Crystal record: Gd3ScS (Pm-3m)

Gd3ScS was derived from Gd3ScO (Pm-3m) by replacing O by S.

How was it computed?
Our DFT code relaxed the cell in PBEsol, with our DFT code's soft PAW datasets, plane waves to 420 eV, Gaussian smearing of 0.1 eV. A copy was also relaxed with the hybrid HSE06 (our DFT code).

Computing times, on virtual CPUs of a shared AMD EPYC server
Method | k-points | One run
PBEsol (our DFT code) | 7×7×7 | 39 s on 1 CPU
r2SCAN (our DFT code) | 7×7×7 | 41 s on 1 CPU
TM (VASP) | 7×7×7 | not given
sX-LDA (VASP) | 4×4×4 | not given
HSE06 (our DFT code) | 6×6×6 | 60 s on 8 CPUs
One run is the wall time to compute the 5-atom cell from scratch, at fixed geometry with those k-points, plus any analysis of its bands, orbitals and charges, which differs between methods.

A machine-learned potential finds that this structure, once disturbed, distorts and gains at least 15 meV per atom. The formation energy's elemental references include the S8 molecule. PBEsol: Without U the 4f levels lie too near the Fermi level. HSE06: An open 4f shell can settle in one of several states, which need not be the lowest. HSE06 tends to make a metal's bands too wide and its moments too large, so a GGA is often nearer to measurement. Bulk Gd3ScS was computed with parallel spins. At its relaxed geometry under PBEsol, the lower of two antiparallel starts ends within 15 meV per magnetic atom, so the true order is left open.

Where are the atoms?
The crystal is cubic (Pm-3m). Its primitive cell in JSON:
{"lattice_angstrom": [[-5.2342, 0.0, 0.0], [0.0, -5.2342, 0.0], [0.0, 0.0, 5.2342]], "species": ["S", "Sc", "Gd", "Gd", "Gd"], "fractional": [[0.5, 0.5, 0.5], [0.0, 0.0, 0.0], [0.0, 0.5, 0.5], [0.5, 0.0, 0.5], [0.5, 0.5, 0.0]]}

What does the calculation predict?
Property | PBEsol | HSE06
Formation energy (eV/atom) | −0.652 | −0.695
Spin moment per atom (μB) | 4.48 | 4.95
Volume per atom (Å³) | 28.68 | 30.62
Bulk modulus (GPa) | 56 | 56

It has no band gap in PBEsol, and the states at the Fermi level are mainly Gd d and Sc d. It has none in HSE06 either.

What is known of its stability?
At 0 K, PBEsol finds no imaginary vibration at the zone centre, though the machine-learned potential MACE-MPA-0 finds a vibration that is very soft or unstable.